Computed properties of Ta8NbV5 (Pm)

Ta8NbV5 was derived from Ta4Nb3 (R-3m) by replacing 83.3% of the Nb by V in an ordered pattern.

How was it computed?
We optimised the atoms and lattice with plane-wave PBEsol in Quantum ESPRESSO, keeping the symmetry. For comparison we relaxed it with the machine-learned potential PET-OMat-S.

Computing times, on virtual CPUs of a shared Intel Xeon server
Method | k-points | One run
PBEsol (Quantum ESPRESSO) | 7×5×4 | 17 min on 16 CPUs
r2SCAN (VASP) | 7×5×4 | not given
PET-OMat-S | n/a | under 1 s on 1 CPU
One run is the wall time to compute the 14-atom cell from scratch, at fixed geometry with those k-points, plus any analysis of its bands, orbitals and charges, which differs between methods.

The density of states is a broadened average over interpolated bands, and can be 20% or more from the value at the Fermi level itself.

What does the calculation predict?
Property | Method and value
Formation energy (eV/atom) | PBEsol gives 0.037, PET-OMat-S gives 0.038
Volume per atom (Å³) | PBEsol gives 15.99, PET-OMat-S gives 16.63
Bulk modulus (GPa) | PET-OMat-S gives 176
Density of states within 0.4 eV of E_F (states/eV per atom) | PBEsol gives 1.45

It has no band gap in PBEsol, and the states at the Fermi level are mainly V d and Ta d.

What is known of its stability?
At 0 K, PET-OMat-S finds no imaginary vibration in a supercell of 56 atoms. In PBEsol it is unstable against its elements.

Where are the atoms?
Monoclinic, Pm (No. 6), with a = 6.905 Å, b = 4.494 Å, c = 7.786 Å, β = 112.1°
V 1a (0.004, 0, 0.999), 1b (0.002, 1/2, 0.502), 1b (0.285, 1/2, 0.928), 1a (0.289, 0, 0.430), 1a (0.709, 0, 0.569)
Nb 1b (0.710, 1/2, 0.070)
Ta 1a (0.414, 0, 0.140), 1b (0.414, 1/2, 0.637), 1a (0.579, 0, 0.855), 1b (0.582, 1/2, 0.366), 1a (0.868, 0, 0.294), 1b (0.867, 1/2, 0.784), 1a (0.136, 0, 0.713), 1b (0.142, 1/2, 0.213)